Relaxed structures: Ta6NbCo6

Films of Ta6NbCo6 with (10-11) faces were cut to different thicknesses. Each has the bulk's composition, and bare surfaces. Indices refer to the conventional cell of the ordered crystal (R-3m). The in-plane lattice was held at the bulk's, and all atoms relaxed.

Ta6NbCo6 (R-3m), relaxed in r2SCAN:
{"group": "R-3m", "cell": {"a": 4.93, "c": 26.037}, "sites": [["Co", "18h", 0.0077, 0.5038, 0.4118], ["Nb", "3a", 0, 0, 0], ["Ta", "6c", 0, 0, 0.166], ["Ta", "6c", 0, 0, 0.3458], ["Ta", "6c", 0, 0, 0.4498]]}

The (10-11) surface of Ta6NbCo6 (R-3m), 4.2 Å film, spin-polarized, relaxed in PBEsol:
13
Lattice="9.1033 0.0003 0 -1.3196 4.7203 0 0 0 16.7688" pbc="T T F"
Co 5.886 1.645 6.667
Ta 4.461 3.792 6.743
Ta 7.125 4.536 7.084
Ta 3.735 1.044 7.798
Co 1.112 1.537 8.068
Co 0.428 3.983 8.068
Nb 7.784 2.176 8.384
Co 6.036 0.368 8.701
Co 5.352 2.815 8.701
Ta 2.729 3.307 8.97
Ta 7.123 4.536 9.685
Ta 2.003 0.56 10.026
Co 0.578 2.706 10.102

The (10-11) surface of Ta6NbCo6 (R-3m), 4.2 Å film, spin-polarized, relaxed in r2SCAN (doubtful):
13
Lattice="9.1341 -0.0058 0 -1.3272 4.7475 0 0 0 16.7688" pbc="T T F"
Co 5.936 1.66 6.648
Ta 4.445 3.802 6.784
Ta 7.105 4.545 7.07
Ta 3.784 1.058 7.782
Co 1.145 1.563 7.921
Co 0.462 4.004 7.921
Nb 7.809 2.183 8.384
Co 6.021 0.367 8.847
Co 5.339 2.808 8.847
Ta 2.699 3.314 8.987
Ta 7.185 4.568 9.699
Ta 2.039 0.57 9.985
Co 0.547 2.712 10.121

The (10-11) surface of Ta6NbCo6 (R-3m), 8.4 Å film, relaxed in PBEsol:
26
Lattice="9.1033 0.0003 0 -1.3196 4.7203 0 0 0 20.958" pbc="T T F"
Co 5.773 1.614 6.701
Ta 4.388 3.771 6.793
Ta 7.019 4.507 7.077
Ta 3.62 1.012 7.762
Co 1.112 1.525 8.097
Co 0.422 3.993 8.097
Nb 7.8 2.181 8.186
Co 6.103 0.404 8.776
Co 5.428 2.819 8.776
Ta 2.748 3.313 9.103
Ta 7.173 4.55 9.831
Co 0.354 2.644 10.1
Ta 1.981 0.554 10.302
Ta 4.483 1.253 10.656
Co 4.79 3.884 10.858
Ta 7.075 1.978 11.127
Ta 2.396 3.214 11.855
Co 0.361 1.403 12.182
Co -0.284 3.708 12.182
Nb 6.447 4.347 12.772
Co 5.352 0.282 12.861
Co 4.722 2.534 12.861
Ta 2.844 0.795 13.196
Ta 7.229 2.021 13.881
Ta 0.757 2.756 14.165
Co 0.691 0.193 14.257

The (10-11) surface of Ta6NbCo6 (R-3m), 8.4 Å film, relaxed in r2SCAN:
26
Lattice="9.1341 -0.0058 0 -1.3272 4.7475 0 0 0 20.958" pbc="T T F"
Co 5.762 1.611 6.672
Ta 4.421 3.795 6.778
Ta 7.065 4.534 7.05
Ta 3.637 1.017 7.747
Co 1.115 1.528 8.093
Co 0.419 4.019 8.093
Nb 7.819 2.186 8.178
Co 6.122 0.4 8.763
Co 5.442 2.833 8.763
Ta 2.744 3.326 9.091
Ta 7.189 4.569 9.82
Co 0.354 2.658 10.102
Ta 1.987 0.556 10.303
Ta 4.497 1.257 10.655
Co 4.804 3.902 10.856
Ta 7.102 1.985 11.138
Ta 2.413 3.234 11.867
Co 0.362 1.413 12.195
Co -0.285 3.727 12.195
Nb 6.473 4.369 12.78
Co 5.369 0.284 12.865
Co 4.738 2.541 12.865
Ta 2.847 0.796 13.211
Ta 7.227 2.02 13.908
Ta 0.736 2.765 14.18
Co 0.723 0.202 14.286

The (10-11) surface of Ta6NbCo6 (R-3m), 12.6 Å film, relaxed in PBEsol:
39
Lattice="9.1033 0.0003 0 -1.3196 4.7203 0 0 0 25.1472" pbc="T T F"
Co 5.737 1.604 6.688
Ta 4.346 3.76 6.804
Ta 6.99 4.499 7.048
Ta 3.613 1.01 7.781
Co 1.117 1.528 8.103
Nb 7.793 2.179 8.142
Co 0.428 3.993 8.103
Co 6.087 0.407 8.778
Co 5.416 2.808 8.778
Ta 2.74 3.311 9.128
Ta 7.188 4.554 9.761
Co 0.34 2.64 10.108
Ta 1.982 0.554 10.324
Ta 4.476 1.251 10.72
Co 4.759 3.875 10.836
Ta 7.093 1.983 11.06
Ta 2.36 3.204 11.891
Co 0.362 1.402 12.189
Co -0.283 3.71 12.189
Nb 6.464 4.352 12.574
Co 5.428 0.273 12.958
Co 4.782 2.581 12.958
Ta 2.785 0.778 13.256
Ta 7.155 2 14.087
Co 0.386 0.108 14.312
Ta 0.668 2.731 14.427
Ta 3.162 3.429 14.823
Co 4.804 1.343 15.039
Ta 5.74 4.149 15.386
Ta 2.404 0.672 16.02
Co -0.272 1.174 16.369
Co -0.943 3.575 16.369
Nb 6.455 1.804 17.006
Co 4.027 2.454 17.044
Co 3.396 4.71 17.044
Ta 1.532 2.973 17.366
Ta 5.938 4.205 18.099
Ta 0.798 0.223 18.343
Co -0.592 2.379 18.459

The (10-11) surface of Ta6NbCo6 (R-3m), 12.6 Å film, relaxed in r2SCAN:
39
Lattice="9.1341 -0.0058 0 -1.3272 4.7475 0 0 0 25.1472" pbc="T T F"
Co 5.715 1.598 6.646
Ta 4.378 3.783 6.779
Ta 7.032 4.525 7.007
Ta 3.629 1.014 7.758
Co 1.121 1.531 8.091
Nb 7.812 2.184 8.112
Co 0.426 4.02 8.091
Co 6.106 0.404 8.755
Co 5.43 2.821 8.755
Ta 2.739 3.325 9.109
Ta 7.199 4.572 9.734
Co 0.339 2.654 10.096
Ta 1.983 0.554 10.32
Ta 4.488 1.255 10.712
Co 4.776 3.894 10.822
Ta 7.124 1.991 11.052
Ta 2.372 3.222 11.89
Co 0.358 1.41 12.189
Co -0.29 3.728 12.189
Nb 6.483 4.372 12.574
Co 5.449 0.274 12.958
Co 4.801 2.592 12.958
Ta 2.788 0.779 13.257
Ta 7.169 2.004 14.095
Co 0.383 0.107 14.326
Ta 0.671 2.747 14.435
Ta 3.176 3.447 14.828
Co 4.821 1.348 15.051
Ta 5.767 4.171 15.413
Ta 2.42 0.677 16.039
Co -0.271 1.181 16.392
Co -0.946 3.597 16.392
Nb 6.482 1.812 17.035
Co 4.038 2.47 17.056
Co 3.406 4.729 17.056
Ta 1.531 2.987 17.389
Ta 5.934 4.218 18.14
Ta 0.781 0.218 18.368
Co -0.556 2.404 18.501
